Relaxed structures: Ba2ScTaO6

In Ba2ScTaO6, every Ba atom was replaced by Ca or Sr. Each began in the structure of Ba2ScTaO6, and the atoms and the lattice relaxed within its symmetry.

Sr2ScTaO6 (P4/mmm), unstable to distortion according to a learned potential, relaxed in LDA (GPAW):
{"group": "P4/mmm", "cell": {"a": 3.984, "c": 8.041}, "sites": [["O", "2e", 0, 0.5, 0.5], ["O", "2f", 0, 0.5, 0], ["O", "2g", 0, 0, 0.2607], ["Sc", "1a", 0, 0, 0], ["Sr", "2h", 0.5, 0.5, 0.2198], ["Ta", "1b", 0, 0, 0.5]]}

Sr2ScTaO6 (P4/mmm), held on the lattice of Ba2ScTaO6, relaxed in PBEsol (VASP):
{"group": "P4/mmm", "cell": {"a": 4.085, "c": 8.278}, "sites": [["O", "2e", 0, 0.5, 0.5], ["O", "2f", 0, 0.5, 0], ["O", "2g", 0, 0, 0.2633], ["Sc", "1a", 0, 0, 0], ["Sr", "2h", 0.5, 0.5, 0.2191], ["Ta", "1b", 0, 0, 0.5]]}
